Relaxed structures from a DFT study of interstitial Co in HfO2 (Pca21)

They can include metastable forms and reference structures, such as a clean host or a free molecule. Learned potentials proposed many of the starting structures, and made any amorphous part.

A periodic cell (CoHf64O128, charge -1), relaxed in r2SCAN:
193
Lattice="0 10.0601 10.1175 0 10.0601 -10.1175 -10.4923 10.0601 0" pbc="T T T"
O -1.224 10.181 -8.951
O -6.454 15.285 -8.857
O -9.061 19.924 -8.909
O -3.83 14.894 -8.849
O -1.912 12.898 -8.275
O -7.153 17.938 -8.313
Hf -0.129 8.899 -7.581
Hf -2.938 11.241 -7.571
Co -0.439 11.497 -7.625
Hf -5.434 13.941 -7.583
Hf -8.042 16.271 -7.581
O -1.385 10.312 -6.385
O -4.042 14.914 -6.32
O -6.655 15.274 -6.324
O -9.158 19.755 -6.263
O -0.704 7.902 -5.767
O -3.334 12.244 -5.764
O -5.952 12.92 -5.784
O -3.332 17.268 -5.779
O -5.948 17.947 -5.785
O -8.547 17.202 -5.742
O -8.518 22.295 -5.73
O -0.669 13.111 -5.485
Hf -2.432 8.902 -5.056
Hf -7.702 13.922 -5.059
Hf -10.311 16.271 -5.051
Hf -7.677 18.941 -5.053
Hf -10.28 21.332 -5.111
Hf -5.091 11.246 -5.036
Hf -2.463 13.947 -5.01
Hf -5.076 16.272 -5.048
O -1.208 5.222 -3.792
O -3.834 9.875 -3.798
O -6.454 10.239 -3.807
O -1.215 10.268 -3.827
O -9.081 14.897 -3.786
O -3.857 14.921 -3.772
O -6.464 15.284 -3.787
O -1.237 15.333 -3.765
O -3.834 19.943 -3.804
O -9.076 19.951 -3.783
O -6.453 20.306 -3.797
O -9.076 24.979 -3.784
O -1.924 7.903 -3.259
O -7.155 12.908 -3.28
O -1.936 17.961 -3.252
O -4.559 12.233 -3.237
O -1.974 12.962 -3.164
O -9.793 17.271 -3.246
O -4.544 17.276 -3.249
O -7.167 17.942 -3.217
O -9.777 22.308 -3.209
O -7.159 22.992 -3.231
Hf -8.036 11.226 -2.567
Hf -0.176 3.852 -2.53
Hf -2.788 6.207 -2.525
Hf -5.414 8.883 -2.531
Hf -0.166 8.911 -2.547
Hf -2.8 11.239 -2.521
Hf -5.441 13.92 -2.507
Hf -0.189 13.92 -2.542
Hf -8.056 16.261 -2.508
Hf -2.8 16.274 -2.511
Hf -5.425 18.947 -2.525
Hf -8.056 21.307 -2.529
O -1.423 5.213 -1.261
O -4.037 9.87 -1.269
O -6.655 10.245 -1.289
O -1.412 10.251 -1.283
O -4.057 14.902 -1.256
O -1.428 15.279 -1.251
O -9.288 19.936 -1.266
O -4.043 19.932 -1.274
O -6.664 20.309 -1.269
O -9.295 24.962 -1.265
O -9.314 14.9 -1.248
O -6.693 15.256 -1.246
O -0.741 2.824 -0.769
O -8.563 12.237 -0.825
O -3.323 7.203 -0.72
O -5.941 7.877 -0.734
O -0.706 7.888 -0.729
O -3.33 12.225 -0.704
O -5.96 12.913 -0.705
O -0.699 12.924 -0.709
O -8.582 17.268 -0.714
O -3.342 17.255 -0.708
O -5.954 17.946 -0.708
O -0.716 17.932 -0.749
O -8.567 22.288 -0.697
O -3.338 22.287 -0.71
O -5.957 22.98 -0.72
O -8.571 27.316 -0.718
Hf -10.293 11.211 -0.088
Hf -2.432 3.85 0.01
Hf -5.067 6.204 0.003
Hf -7.679 8.887 -0.01
Hf -2.443 8.887 -0.005
Hf -5.083 11.228 0.008
Hf -7.729 13.879 0.049
Hf -2.452 13.914 0.002
Hf -10.324 16.264 0.027
Hf -5.086 16.254 0.019
Hf -2.447 18.938 -0.004
Hf -7.71 18.952 -0.007
Hf -10.319 21.3 -0.001
Hf -5.095 21.287 -0.021
Hf -7.702 23.98 0.004
Hf -10.323 26.327 0.004
O -6.444 10.222 1.241
O -1.209 10.249 1.249
O -1.211 5.202 1.272
O -3.825 9.871 1.259
O -3.823 14.902 1.268
O -9.044 14.971 1.278
O -6.442 15.266 1.277
O -1.202 15.276 1.268
O -9.082 19.936 1.257
O -3.881 19.909 1.255
O -6.474 20.319 1.257
O -9.077 24.96 1.265
O -9.654 12.431 1.531
O -4.536 7.205 1.803
O -1.915 7.887 1.805
O -4.537 12.228 1.813
O -7.145 12.898 1.838
O -1.917 12.918 1.809
O -9.789 17.282 1.825
O -4.549 17.255 1.826
O -1.909 17.935 1.807
O -7.165 17.956 1.802
O -9.793 22.291 1.814
O -4.582 22.312 1.789
O -7.176 22.993 1.817
O -9.759 27.322 1.797
Hf -2.798 6.208 2.529
Hf -5.424 8.902 2.524
Hf -0.173 8.895 2.53
Hf -2.796 11.236 2.524
Hf -5.422 13.903 2.542
Hf -0.172 13.919 2.529
Hf -8.029 16.277 2.54
Hf -2.789 16.27 2.531
Hf -5.436 18.942 2.523
Hf -8.044 21.3 2.524
Hf -8.158 11.221 2.577
Hf -0.16 3.888 2.657
O -1.416 5.269 3.809
O -4.028 9.872 3.785
O -6.627 10.273 3.781
O -1.416 10.254 3.776
O -9.243 14.92 3.824
O -4.028 14.909 3.797
O -6.645 15.295 3.801
O -1.41 15.289 3.793
O -9.284 19.942 3.775
O -4.056 19.933 3.806
O -6.666 20.311 3.786
O -9.289 24.951 3.793
O -3.329 12.236 4.332
O -0.711 12.922 4.331
O -8.584 17.278 4.343
O -5.955 17.946 4.334
O -8.573 22.297 4.335
O -0.701 7.909 4.355
O -5.925 12.947 4.372
O -3.322 17.278 4.351
Hf -10.324 21.298 5.043
Hf -2.46 8.895 5.053
Hf -5.079 11.231 5.051
Hf -7.67 13.942 5.085
Hf -2.451 13.921 5.054
Hf -10.325 16.277 5.08
Hf -5.063 16.269 5.059
Hf -7.698 18.946 5.053
O -1.214 10.256 6.292
O -3.825 14.908 6.324
O -6.444 15.286 6.328
O -9.086 19.931 6.289
O -9.794 22.291 6.843
O -4.548 12.237 6.874
O -1.925 12.92 6.85
O -9.788 17.269 6.871
O -4.537 17.261 6.872
O -7.166 17.95 6.865
Hf -0.192 8.887 7.563
Hf -2.802 11.242 7.58
Hf -5.414 13.919 7.598
Hf -8.042 16.271 7.601
O -1.425 10.229 8.797
O -9.269 19.906 8.802
O -4.033 14.903 8.855
O -6.664 15.278 8.854

A periodic cell (CoHf64O128, atomic moments summing to 1.1 μB), relaxed in r2SCAN:
193
Lattice="0 10.0601 10.1175 0 10.0601 -10.1175 -10.4923 10.0601 0" pbc="T T T"
O -1.199 10.265 -8.877
O -3.838 14.91 -8.855
O -6.46 15.293 -8.854
O -9.081 19.966 -8.862
O -1.94 12.941 -8.295
O -7.164 17.957 -8.297
Hf -2.972 11.236 -7.562
Hf -5.438 13.945 -7.585
Hf -8.045 16.275 -7.574
Hf -0.152 8.903 -7.55
Co -0.574 11.612 -7.39
O -1.469 10.209 -6.33
O -4.033 14.905 -6.326
O -6.652 15.277 -6.324
O -9.172 19.766 -6.242
O -0.705 7.873 -5.76
O -3.366 12.245 -5.768
O -5.962 12.918 -5.788
O -0.694 12.915 -5.782
O -3.327 17.264 -5.776
O -5.938 17.942 -5.781
O -8.542 17.203 -5.732
O -8.538 22.28 -5.749
Hf -7.699 13.919 -5.058
Hf -2.442 13.918 -5.059
Hf -2.456 8.871 -5.029
Hf -5.107 11.245 -5.027
Hf -10.311 16.259 -5.048
Hf -5.066 16.26 -5.049
Hf -7.661 18.923 -5.044
Hf -10.243 21.242 -5.027
O -1.209 5.217 -3.797
O -3.83 9.88 -3.788
O -6.457 10.238 -3.789
O -1.196 10.238 -3.794
O -9.077 14.891 -3.786
O -3.824 14.898 -3.796
O -6.451 15.275 -3.791
O -1.204 15.274 -3.802
O -9.049 19.93 -3.754
O -3.825 19.934 -3.796
O -6.44 20.299 -3.787
O -9.069 24.972 -3.789
O -7.152 12.907 -3.268
O -1.915 12.916 -3.259
O -1.916 17.941 -3.255
O -1.919 7.887 -3.237
O -4.547 12.233 -3.231
O -9.79 17.26 -3.233
O -4.536 17.261 -3.247
O -7.15 17.933 -3.22
O -9.763 22.31 -3.237
O -7.154 22.982 -3.245
Hf -0.175 3.857 -2.529
Hf -2.796 6.2 -2.522
Hf -5.418 8.882 -2.516
Hf -0.166 8.89 -2.516
Hf -8.036 11.232 -2.547
Hf -2.791 11.239 -2.523
Hf -5.424 13.919 -2.515
Hf -0.17 13.919 -2.525
Hf -8.044 16.255 -2.52
Hf -2.795 16.264 -2.524
Hf -5.41 18.938 -2.518
Hf -8.034 21.307 -2.509
O -1.416 5.219 -1.269
O -4.04 9.877 -1.262
O -6.663 10.251 -1.268
O -1.419 10.255 -1.265
O -9.295 14.903 -1.255
O -4.045 14.912 -1.265
O -6.676 15.27 -1.252
O -1.419 15.28 -1.268
O -9.287 19.942 -1.251
O -4.035 19.936 -1.27
O -6.658 20.309 -1.262
O -9.288 24.97 -1.261
O -8.57 12.24 -0.776
O -0.728 2.847 -0.743
O -3.329 7.208 -0.718
O -5.952 7.891 -0.714
O -0.71 7.902 -0.713
O -3.332 12.241 -0.721
O -5.958 12.923 -0.709
O -0.708 12.921 -0.723
O -8.578 17.277 -0.724
O -3.329 17.271 -0.716
O -0.709 17.948 -0.729
O -5.951 17.954 -0.702
O -8.575 22.299 -0.706
O -3.343 22.295 -0.719
O -5.966 22.978 -0.726
O -8.572 27.329 -0.713
Hf -10.298 11.232 -0.068
Hf -2.455 3.853 -0.001
Hf -5.072 6.207 0.003
Hf -7.692 8.894 0.013
Hf -2.457 8.897 0.005
Hf -5.081 11.238 0.008
Hf -7.707 13.9 0.026
Hf -2.452 13.921 0.004
Hf -10.311 16.291 -0.009
Hf -5.077 16.266 0.013
Hf -2.443 18.943 0.011
Hf -7.706 18.96 0.002
Hf -10.326 21.301 0.009
Hf -5.097 21.288 -0.021
Hf -7.704 23.986 0.009
Hf -10.316 26.337 0.012
O -1.224 5.264 1.243
O -3.835 9.881 1.263
O -6.456 10.246 1.26
O -1.214 10.257 1.261
O -3.826 14.91 1.262
O -9.059 14.968 1.265
O -6.449 15.276 1.272
O -1.207 15.286 1.261
O -9.084 19.939 1.268
O -3.878 19.908 1.255
O -6.474 20.323 1.264
O -9.082 24.973 1.267
O -9.7 12.407 1.639
O -4.545 7.213 1.808
O -1.928 7.907 1.82
O -4.536 12.238 1.81
O -7.153 12.909 1.828
O -1.919 12.923 1.806
O -9.793 17.277 1.821
O -4.547 17.261 1.821
O -7.172 17.959 1.805
O -1.909 17.954 1.807
O -9.794 22.298 1.814
O -4.594 22.318 1.776
O -7.183 22.999 1.819
O -9.77 27.34 1.812
Hf -0.15 4.017 2.52
Hf -2.814 6.228 2.528
Hf -5.421 8.907 2.532
Hf -0.176 8.898 2.533
Hf -2.795 11.241 2.532
Hf -5.418 13.913 2.54
Hf -0.176 13.923 2.532
Hf -8.024 16.289 2.544
Hf -2.792 16.273 2.531
Hf -5.443 18.942 2.53
Hf -8.048 21.304 2.535
Hf -8.093 11.232 2.572
O -1.406 5.248 3.788
O -4.028 9.873 3.792
O -6.631 10.266 3.792
O -1.417 10.256 3.791
O -9.27 14.924 3.807
O -4.035 14.909 3.793
O -6.659 15.284 3.799
O -1.416 15.281 3.789
O -9.294 19.942 3.79
O -4.098 19.939 3.811
O -6.684 20.308 3.799
O -9.286 24.95 3.792
O -0.702 7.902 4.35
O -3.33 12.237 4.336
O -0.71 12.921 4.336
O -8.579 17.276 4.344
O -3.333 17.271 4.34
O -5.966 17.939 4.333
O -8.579 22.296 4.347
O -5.936 12.934 4.359
Hf -2.453 8.893 5.057
Hf -5.074 11.232 5.06
Hf -7.681 13.924 5.077
Hf -2.451 13.92 5.058
Hf -10.316 16.29 5.082
Hf -5.073 16.265 5.06
Hf -7.703 18.95 5.064
Hf -10.326 21.3 5.059
O -1.212 10.248 6.316
O -3.83 14.906 6.322
O -6.448 15.28 6.327
O -9.083 19.931 6.314
O -4.541 12.234 6.874
O -1.92 12.918 6.86
O -9.785 17.265 6.876
O -4.538 17.268 6.867
O -7.163 17.947 6.872
O -9.793 22.288 6.869
Hf -0.183 8.886 7.58
Hf -2.799 11.239 7.587
Hf -5.415 13.917 7.595
Hf -8.036 16.269 7.602
O -1.413 10.245 8.838
O -9.277 19.924 8.834
O -4.038 14.905 8.853
O -6.66 15.283 8.855

A periodic cell (CoHf64O128, charge +2, atomic moments summing to 1 μB), relaxed in r2SCAN:
193
Lattice="0 10.0601 10.1175 0 10.0601 -10.1175 -10.4923 10.0601 0" pbc="T T T"
O -3.825 14.924 -8.855
O -6.443 15.297 -8.851
O -1.184 10.238 -8.838
O -1.922 12.921 -8.312
O -7.139 17.953 -8.3
Hf -0.188 8.872 -7.558
Hf -2.8 11.249 -7.565
Hf -5.413 13.925 -7.58
Hf -8.033 16.259 -7.575
O -1.435 10.248 -6.307
O -4.034 14.916 -6.322
O -6.657 15.286 -6.32
O -9.327 19.953 -6.295
O -0.716 7.881 -5.784
O -3.337 12.239 -5.764
O -5.948 12.926 -5.771
O -0.723 12.926 -5.776
O -8.579 17.279 -5.785
O -3.33 17.279 -5.781
O -5.944 17.948 -5.779
O -8.619 22.327 -5.72
Hf -2.464 8.881 -5.05
Hf -7.688 13.922 -5.05
Hf -2.455 13.927 -5.052
Hf -10.317 16.265 -5.054
Hf -5.075 11.243 -5.043
Hf -5.069 16.266 -5.05
Hf -7.697 18.939 -5.03
Hf -10.366 21.315 -5.012
O -1.2 5.229 -3.791
O -3.836 9.872 -3.795
O -1.219 10.246 -3.783
O -6.461 10.255 -3.754
O -9.074 14.912 -3.792
O -3.839 14.899 -3.787
O -6.449 15.279 -3.795
O -1.216 15.284 -3.788
O -9.077 19.946 -3.787
O -3.829 19.945 -3.788
O -6.446 20.317 -3.793
O -9.081 24.966 -3.794
O -1.899 12.913 -3.263
O -9.772 17.283 -3.259
O -7.151 22.986 -3.264
O -1.906 7.893 -3.244
O -4.527 12.233 -3.229
O -7.149 12.921 -3.243
O -4.533 17.271 -3.246
O -7.148 17.96 -3.25
O -1.916 17.955 -3.237
O -9.793 22.293 -3.219
Hf -8.081 11.233 -2.61
Hf -2.763 11.226 -2.557
Hf -0.174 3.872 -2.528
Hf -2.78 6.213 -2.52
Hf -5.405 8.864 -2.522
Hf -0.154 8.902 -2.52
Hf -5.404 13.917 -2.533
Hf -0.166 13.923 -2.515
Hf -8.042 16.295 -2.546
Hf -2.798 16.269 -2.528
Hf -5.401 18.964 -2.517
Hf -8.03 21.305 -2.518
O -1.405 5.228 -1.263
O -4.005 9.866 -1.269
O -1.395 10.263 -1.259
O -9.278 14.941 -1.267
O -4.031 14.9 -1.255
O -6.628 15.324 -1.285
O -1.401 15.303 -1.261
O -9.268 19.939 -1.258
O -4.032 19.946 -1.258
O -6.649 20.321 -1.263
O -9.273 24.972 -1.268
O -6.779 10.309 -1.197
O -3.241 12.276 -0.756
O -8.58 12.354 -0.77
O -0.686 2.867 -0.719
O -3.319 7.216 -0.72
O -5.951 7.91 -0.723
O -0.683 7.897 -0.724
O -5.948 12.895 -0.665
O -0.674 12.95 -0.7
O -8.556 17.266 -0.713
O -3.317 17.268 -0.716
O -5.934 17.965 -0.71
O -0.698 17.963 -0.706
O -8.553 22.304 -0.715
O -3.324 22.313 -0.722
O -5.942 22.994 -0.719
O -8.585 27.316 -0.745
Hf -2.448 3.868 0.009
Hf -5.057 6.208 0.005
Hf -7.712 8.779 0.04
Hf -2.402 8.875 0.012
Hf -10.368 11.241 0.032
Hf -4.796 11.262 0.038
Hf -2.409 13.965 0.015
Hf -7.716 14.118 -0.03
Hf -10.324 16.29 0.019
Hf -5.043 16.295 0.007
Hf -7.683 18.961 0.008
Hf -2.45 18.955 0.011
Hf -10.296 21.312 0.012
Hf -5.066 21.309 0.012
Hf -7.687 23.988 0.007
Hf -10.322 26.326 -0.001
Co -7.243 11.511 0.22
O -6.318 10.252 1.239
O -1.199 5.224 1.268
O -8.986 9.944 1.269
O -3.72 9.911 1.288
O -1.154 10.255 1.282
O -9.067 14.934 1.276
O -3.813 14.921 1.273
O -6.449 15.261 1.263
O -1.191 15.3 1.273
O -9.047 19.948 1.27
O -3.814 19.947 1.273
O -6.437 20.318 1.274
O -9.07 24.985 1.265
O -7.221 12.807 1.661
O -4.519 7.236 1.8
O -1.885 7.882 1.805
O -9.821 12.241 1.845
O -4.469 12.275 1.818
O -1.889 12.932 1.807
O -9.773 17.28 1.814
O -4.531 17.272 1.816
O -7.15 17.952 1.817
O -1.912 17.951 1.821
O -9.763 22.308 1.823
O -4.535 22.306 1.817
O -7.154 22.995 1.816
O -9.748 27.374 1.777
Hf -0.185 3.869 2.549
Hf -2.785 6.215 2.537
Hf -0.147 8.896 2.543
Hf -5.384 13.937 2.531
Hf -0.155 13.922 2.537
Hf -2.784 16.276 2.544
Hf -5.409 18.96 2.537
Hf -8.024 21.307 2.541
Hf -5.386 8.882 2.567
Hf -2.726 11.261 2.584
Hf -8.044 16.302 2.562
Hf -8.119 11.249 2.705
O -1.417 5.228 3.8
O -4.037 9.896 3.802
O -6.681 10.226 3.8
O -1.399 10.246 3.818
O -9.285 14.912 3.8
O -4.045 14.895 3.788
O -6.652 15.271 3.78
O -1.412 15.28 3.801
O -9.271 19.94 3.796
O -4.044 19.939 3.803
O -6.653 20.314 3.814
O -9.276 24.975 3.795
O -0.702 7.893 4.349
O -6 12.879 4.251
O -0.711 12.913 4.33
O -3.332 17.258 4.344
O -5.954 17.946 4.342
O -3.328 12.25 4.362
O -8.573 17.268 4.354
O -8.57 22.294 4.362
Hf -2.445 8.884 5.085
Hf -5.071 11.245 5.072
Hf -2.442 13.927 5.077
Hf -7.69 13.952 5.078
Hf -10.333 16.272 5.075
Hf -5.07 16.27 5.059
Hf -7.687 18.947 5.064
Hf -10.325 21.294 5.055
O -1.205 10.26 6.341
O -3.826 14.926 6.321
O -6.452 15.284 6.313
O -9.088 19.924 6.31
O -4.535 12.254 6.857
O -1.908 12.935 6.878
O -9.786 17.27 6.878
O -4.536 17.283 6.865
O -7.156 17.956 6.88
O -9.788 22.308 6.858
Hf -0.175 8.894 7.609
Hf -2.792 11.246 7.596
Hf -5.411 13.926 7.603
Hf -8.041 16.259 7.577
O -6.653 15.297 8.849
O -1.431 10.264 8.874
O -4.029 14.918 8.853
O -9.323 19.996 8.856

A periodic cell (CoHf64O128, charge +4, atomic moments summing to 0.9 μB), relaxed in r2SCAN:
193
Lattice="0 10.0601 10.1175 0 10.0601 -10.1175 -10.4923 10.0601 0" pbc="T T T"
O -1.034 10.321 -8.761
O -3.814 14.874 -8.831
O -6.461 15.298 -8.846
O -7.149 17.939 -8.318
O -1.827 12.747 -8.155
Hf -0.174 8.713 -7.559
Hf -5.477 13.974 -7.566
Hf -8.035 16.262 -7.603
Hf -3.177 11.251 -7.528
Co -0.612 11.475 -7.35
O -9.788 20.407 -6.529
O -1.713 10.279 -6.416
O -4.063 14.919 -6.308
O -6.692 15.307 -6.3
O -6.827 20.214 -6.273
O -0.624 12.733 -6.008
O -8.671 17.443 -5.9
O -0.74 7.922 -5.776
O -3.428 12.301 -5.763
O -5.989 12.931 -5.789
O -3.329 17.262 -5.771
O -5.936 17.912 -5.753
O -8.556 22.339 -5.694
Hf -2.501 8.868 -5.011
Hf -5.175 11.275 -4.971
Hf -7.717 13.912 -5.047
Hf -2.514 13.953 -5.045
Hf -5.072 16.248 -5.028
Hf -10.338 16.265 -5.047
Hf -7.594 18.826 -4.909
Hf -10.282 21.422 -4.708
O -9.005 19.999 -3.882
O -1.196 5.228 -3.789
O -3.822 9.905 -3.78
O -6.466 10.234 -3.751
O -1.176 10.179 -3.805
O -9.085 14.914 -3.791
O -3.813 14.874 -3.781
O -6.45 15.265 -3.771
O -1.226 15.262 -3.798
O -3.795 19.933 -3.766
O -9.073 24.963 -3.775
O -6.382 20.267 -3.737
O -1.742 12.784 -3.46
O -1.907 7.864 -3.272
O -7.136 12.887 -3.27
O -9.724 17.306 -3.297
O -7.105 22.963 -3.261
O -4.505 12.262 -3.219
O -4.512 17.244 -3.244
O -7.1 17.898 -3.187
O -1.899 17.937 -3.242
O -9.677 22.35 -3.069
Hf -0.172 3.851 -2.524
Hf -2.795 6.202 -2.524
Hf -0.165 8.849 -2.501
Hf -5.418 8.871 -2.496
Hf -8.026 11.22 -2.528
Hf -2.79 11.235 -2.511
Hf -5.422 13.917 -2.488
Hf -0.171 13.982 -2.475
Hf -8.042 16.221 -2.496
Hf -2.789 16.269 -2.518
Hf -5.344 18.92 -2.475
Hf -7.937 21.301 -2.47
O -1.413 5.213 -1.272
O -4.022 9.877 -1.258
O -1.403 10.245 -1.278
O -9.282 14.904 -1.258
O -4.034 14.921 -1.257
O -1.41 15.274 -1.266
O -9.255 19.924 -1.307
O -9.263 24.953 -1.252
O -6.651 10.258 -1.23
O -6.658 15.278 -1.247
O -4.002 19.931 -1.248
O -6.619 20.289 -1.237
O -0.719 2.856 -0.703
O -3.331 7.204 -0.722
O -5.939 7.883 -0.713
O -0.718 7.881 -0.745
O -8.574 12.242 -0.712
O -3.326 12.251 -0.745
O -5.959 12.921 -0.703
O -0.721 12.914 -0.739
O -8.592 17.267 -0.723
O -3.333 17.284 -0.728
O -5.944 17.946 -0.683
O -0.714 17.948 -0.704
O -8.535 22.255 -0.656
O -3.332 22.287 -0.692
O -5.968 22.957 -0.749
O -8.57 27.324 -0.715
Hf -10.27 11.216 -0.113
Hf -2.476 3.873 -0.049
Hf -5.064 6.208 0.006
Hf -7.683 8.885 0.024
Hf -2.465 8.902 0.011
Hf -5.069 11.229 0.017
Hf -7.68 13.92 0.008
Hf -2.456 13.911 0.035
Hf -10.319 16.292 -0.012
Hf -5.085 16.259 0.027
Hf -7.707 18.95 0.009
Hf -2.469 18.911 -0.001
Hf -10.319 21.29 -0.002
Hf -5.109 21.281 -0.028
Hf -7.696 23.964 0.026
Hf -10.311 26.307 -0.011
O -1.256 5.21 1.235
O -9.001 9.923 1.268
O -3.833 9.87 1.281
O -6.422 10.269 1.317
O -1.22 10.251 1.261
O -9.086 14.913 1.267
O -3.84 14.91 1.272
O -6.465 15.273 1.275
O -1.213 15.29 1.268
O -9.102 19.916 1.254
O -3.87 19.913 1.266
O -6.476 20.319 1.283
O -9.084 24.959 1.268
O -4.644 22.369 1.74
O -4.547 7.197 1.819
O -1.925 7.878 1.798
O -9.823 12.315 1.8
O -4.54 12.255 1.796
O -7.209 12.924 1.818
O -1.928 12.93 1.825
O -9.819 17.235 1.821
O -4.546 17.269 1.814
O -7.199 17.944 1.805
O -1.912 17.972 1.798
O -9.816 22.295 1.801
O -7.199 23.01 1.842
O -9.765 27.299 1.754
Hf -0.133 4.094 2.492
Hf -2.829 6.237 2.541
Hf -5.431 8.88 2.549
Hf -0.191 8.893 2.535
Hf -2.81 11.243 2.549
Hf -5.417 13.918 2.541
Hf -0.173 13.918 2.543
Hf -2.818 16.253 2.536
Hf -5.492 18.915 2.55
Hf -8.076 21.301 2.536
Hf -7.991 11.244 2.579
Hf -8.035 16.284 2.555
O -1.419 5.158 3.791
O -4.108 9.9 3.819
O -1.457 10.238 3.807
O -9.301 14.933 3.818
O -4.044 14.917 3.796
O -6.664 15.276 3.802
O -1.425 15.31 3.805
O -9.341 19.952 3.794
O -4.232 19.996 3.832
O -6.755 20.307 3.826
O -9.293 25.024 3.804
O -0.725 7.875 4.342
O -5.966 12.879 4.309
O -0.715 12.935 4.348
O -8.595 17.274 4.34
O -3.359 17.303 4.312
O -5.996 17.926 4.33
O -8.612 22.318 4.339
O -3.338 12.247 4.355
Hf -2.46 8.888 5.079
Hf -5.06 11.255 5.119
Hf -7.665 13.948 5.094
Hf -2.448 13.922 5.069
Hf -10.315 16.309 5.107
Hf -5.082 16.274 5.069
Hf -7.73 18.948 5.078
Hf -10.339 21.303 5.074
O -3.826 14.912 6.331
O -6.437 15.284 6.338
O -9.083 19.938 6.325
O -1.201 10.248 6.354
O -4.504 12.236 6.89
O -1.907 12.925 6.879
O -9.776 17.26 6.883
O -4.52 17.285 6.852
O -7.157 17.943 6.88
O -9.777 22.287 6.902
Hf -0.17 8.874 7.593
Hf -2.769 11.242 7.609
Hf -5.402 13.924 7.603
Hf -8.011 16.27 7.618
O -9.26 19.911 8.832
O -1.39 10.249 8.911
O -4.009 14.886 8.869
O -6.634 15.275 8.866
